Relaxed structures: ZrHg3

In ZrHg3, one Zr atom in 8 was replaced by Cu, Zn or Sn. All runs used one cell of 32 atoms, in which the atoms and the lattice relaxed.

Cu substituting for Zr in ZrHg3 (Pm-3m), 1 in 8, relaxed in PBEsol (VASP):
{"group": "Pm-3m", "cell": {"a": 8.714}, "sites": [["Cu", "1a", 0, 0, 0], ["Hg", "12i", 0, 0.2475, 0.2475], ["Hg", "12j", 0.2495, 0.2495, 0.5], ["Zr", "1b", 0.5, 0.5, 0.5], ["Zr", "3c", 0, 0.5, 0.5], ["Zr", "3d", 0, 0, 0.5]]}

Zn substituting for Zr in ZrHg3 (Pm-3m), 1 in 8, relaxed in PBEsol (VASP):
{"group": "Pm-3m", "cell": {"a": 8.733}, "sites": [["Hg", "12i", 0, 0.2498, 0.2498], ["Hg", "12j", 0.2498, 0.2498, 0.5], ["Zn", "1a", 0, 0, 0], ["Zr", "1b", 0.5, 0.5, 0.5], ["Zr", "3c", 0, 0.5, 0.5], ["Zr", "3d", 0, 0, 0.5]]}

Sn substituting for Zr in ZrHg3 (Pm-3m), 1 in 8, relaxed in PBEsol (VASP):
{"group": "Pm-3m", "cell": {"a": 8.781}, "sites": [["Hg", "12i", 0, 0.2556, 0.2556], ["Hg", "12j", 0.2508, 0.2508, 0.5], ["Sn", "1a", 0, 0, 0], ["Zr", "1b", 0.5, 0.5, 0.5], ["Zr", "3c", 0, 0.5, 0.5], ["Zr", "3d", 0, 0, 0.5]]}

Sn substituting for Zr in ZrHg3 (Pm-3m), 1 in 8, relaxed in r2SCAN (VASP):
{"group": "Pm-3m", "cell": {"a": 8.882}, "sites": [["Hg", "12i", 0, 0.2558, 0.2558], ["Hg", "12j", 0.2509, 0.2509, 0.5], ["Sn", "1a", 0, 0, 0], ["Zr", "1b", 0.5, 0.5, 0.5], ["Zr", "3c", 0, 0.5, 0.5], ["Zr", "3d", 0, 0, 0.5]]}
